Crystal record: PrFe2Se4 (Cccm)

The starting structure is that of EuGa2S4 (Cccm), with Eu replaced by Pr, Ga replaced by Fe, and S replaced by Se.

VASP relaxed the atoms and the lattice in PBE, with PBE PAW potentials (Fe_pv, Se, Pr_3), a 520 eV cutoff, Gaussian smearing of 0.05 eV and 5×5×2 k-points along the computed cell's own vectors. The spins are collinear and spin–orbit coupling is left out, so no moment has an orbital part. An atom's moment is the part within a sphere round it, so the atoms' moments needn't add up to the cell's. In a test, such moments on V to Ni lay typically 0.2 to 0.4 μB from measured ordered moments. In a test, a search of spin orders like the one below ended with antiparallel spins for three in four known antiferromagnets, and with parallel ones for seven in eight ferromagnets.

Computing times, on virtual CPUs of a shared Intel Xeon server
Method | k-points | Work | Runs | Total CPU time
PBE (VASP) | 5×5×2 | 1 cell of 14 atoms, relaxed | 18 | 7.5 h
A total includes any relaxation, mostly from another method's geometry, and further runs for band edges, spin states, other properties or references, whose cells and meshes can differ.

The 4f electrons of Pr are frozen in the core, as in Pr³⁺, so no computed moment includes theirs. By Hund's rules the free ion has 3.2 μB, from spin and orbit together, and a crystal's field can lower that. The PBE formation energy is against the pure elements, each relaxed by the same method. It includes the fitted corrections of Wang et al. (2021) that the Materials Project uses: −0.472 eV for each Se. In a test on known compounds, such values lay typically 0.05 eV per atom from measured enthalpies, and over 0.18 in one case of ten. It doesn't show whether the crystal is stable against other compounds.

Property | Method and value
Net spin moment of the 14-atom cell, without the 4f electrons of Pr | PBE gives 0.00 μB
Formation energy | PBE gives −1.034 eV/atom
Volume | PBE gives 23.85 Å³ per atom

In PBE the state given has antiparallel spins that cancel, and no gap or one of under 0.1 eV. Its spins started with sizes of 5 μB on Fe. The crystal was first relaxed from a start with parallel spins, and two other patterns of signs were then tried at that geometry. The lower lay 210 meV per atom of Fe below the first state, so it was relaxed in its turn and is the one given. The first had parallel spins, with a net moment of 14.09 μB for this cell. An order that wasn't tried may lie lower. The relaxation kept the symmetry of the atoms and their starting spins. Any distortions of under 0.02 Å were then averaged out.

The crystal is orthorhombic (Cccm). Its 14-atom cell in JSON:
{"lattice_angstrom": [[2.986, -5.2814, 0.0], [2.986, 5.2814, 0.0], [0.0, 0.0, 10.5874]], "species": ["Fe", "Fe", "Fe", "Fe", "Se", "Se", "Se", "Se", "Se", "Se", "Se", "Se", "Pr", "Pr"], "fractional": [[0.7524, 0.2505, 0.0], [0.2476, 0.7495, 0.0], [0.7495, 0.2476, 0.5], [0.2505, 0.7524, 0.5], [0.3276, 0.1778, 0.0], [0.6724, 0.8222, 0.0], [0.8222, 0.6724, 0.5], [0.1778, 0.3276, 0.5], [0.5, 0.0, 0.325], [0.0, 0.5, 0.175], [0.5, 0.0, 0.675], [0.0, 0.5, 0.825], [0.5, 0.5, 0.25], [0.5, 0.5, 0.75]]}

Spin moments in μB, without the 4f electrons of Pr, in the same order of atoms:
PBE: 2.88 −2.88 −2.88 2.88 0.01 −0.01 −0.01 0.01 0.00 0.00 0.00 0.00 0.00 0.00